Relaxed structures: BaAu2Al2

Hydrostatic pressure was applied to BaAu2Al2. The atoms and the lattice relaxed at each pressure.

BaAu2Al2 (P4/nmm), relaxed in PBEsol (GPAW):
{"group": "P4/nmm", "origin": 2, "cell": {"a": 4.597, "c": 10.522}, "sites": [["Al", "2b", 0.25, 0.75, 0.5], ["Al", "2c", 0.25, 0.25, 0.1221], ["Au", "2a", 0.25, 0.75, 0], ["Au", "2c", 0.25, 0.25, 0.3745], ["Ba", "2c", 0.25, 0.25, 0.7493]]}

BaAu2Al2 (P4/nmm), at 0.5 GPa, relaxed in r2SCAN (VASP):
{"group": "P4/nmm", "origin": 2, "cell": {"a": 4.609, "c": 10.601}, "sites": [["Al", "2b", 0.25, 0.75, 0.5], ["Al", "2c", 0.25, 0.25, 0.12], ["Au", "2a", 0.25, 0.75, 0], ["Au", "2c", 0.25, 0.25, 0.3752], ["Ba", "2c", 0.25, 0.25, 0.7492]]}

BaAu2Al2 (P4/nmm), at 0.5 GPa, relaxed in PBEsol (GPAW):
{"group": "P4/nmm", "origin": 2, "cell": {"a": 4.587, "c": 10.499}, "sites": [["Al", "2b", 0.25, 0.75, 0.5], ["Al", "2c", 0.25, 0.25, 0.1223], ["Au", "2a", 0.25, 0.75, 0], ["Au", "2c", 0.25, 0.25, 0.3744], ["Ba", "2c", 0.25, 0.25, 0.7492]]}

BaAu2Al2 (P4/nmm), at 1 GPa, relaxed in r2SCAN (VASP):
{"group": "P4/nmm", "origin": 2, "cell": {"a": 4.6, "c": 10.571}, "sites": [["Al", "2b", 0.25, 0.75, 0.5], ["Al", "2c", 0.25, 0.25, 0.1204], ["Au", "2a", 0.25, 0.75, 0], ["Au", "2c", 0.25, 0.25, 0.375], ["Ba", "2c", 0.25, 0.25, 0.7492]]}

BaAu2Al2 (P4/nmm), at 1 GPa, relaxed in PBEsol (GPAW):
{"group": "P4/nmm", "origin": 2, "cell": {"a": 4.577, "c": 10.476}, "sites": [["Al", "2b", 0.25, 0.75, 0.5], ["Al", "2c", 0.25, 0.25, 0.1226], ["Au", "2a", 0.25, 0.75, 0], ["Au", "2c", 0.25, 0.25, 0.3742], ["Ba", "2c", 0.25, 0.25, 0.7492]]}

BaAu2Al2 (P4/nmm), at 2 GPa, relaxed in r2SCAN (VASP):
{"group": "P4/nmm", "origin": 2, "cell": {"a": 4.583, "c": 10.517}, "sites": [["Al", "2b", 0.25, 0.75, 0.5], ["Al", "2c", 0.25, 0.25, 0.121], ["Au", "2a", 0.25, 0.75, 0], ["Au", "2c", 0.25, 0.25, 0.3746], ["Ba", "2c", 0.25, 0.25, 0.7491]]}

BaAu2Al2 (P4/nmm), at 2 GPa, relaxed in PBEsol (GPAW):
{"group": "P4/nmm", "origin": 2, "cell": {"a": 4.559, "c": 10.435}, "sites": [["Al", "2b", 0.25, 0.75, 0.5], ["Al", "2c", 0.25, 0.25, 0.123], ["Au", "2a", 0.25, 0.75, 0], ["Au", "2c", 0.25, 0.25, 0.374], ["Ba", "2c", 0.25, 0.25, 0.7491]]}
